Relaxed structures: MgCdZnO3

In MgCdZnO3, a fraction x of the Zn atoms was replaced by Cu. Every composition used one cell of 12 atoms with 2 of these sites, and the atoms and the lattice relaxed.

MgCdZnO3 (Cm), relaxed in PBEsol (VASP):
{"group": "Cm", "cell": {"a": 17.52, "b": 3.34, "c": 5.432, "beta": 90.59}, "sites": [["Cd", "2a", 0.0587, 0.5, 0.4921], ["Cd", "2a", 0.3815, 0.5, 0.4904], ["Mg", "2a", 0.1146, 0, 0.0018], ["Mg", "2a", 0.4444, 0, 0.9956], ["O", "2a", 0.0565, 0.5, 0.0875], ["O", "2a", 0.1216, 0, 0.6433], ["O", "2a", 0.2237, 0, 0.1339], ["O", "2a", 0.2672, 0.5, 0.6403], ["O", "2a", 0.388, 0.5, 0.0868], ["O", "2a", 0.445, 0, 0.6375], ["Zn", "2a", 0.2228, 0, 0.5027], ["Zn", "2a", 0.2759, 0.5, 0.0062]]}
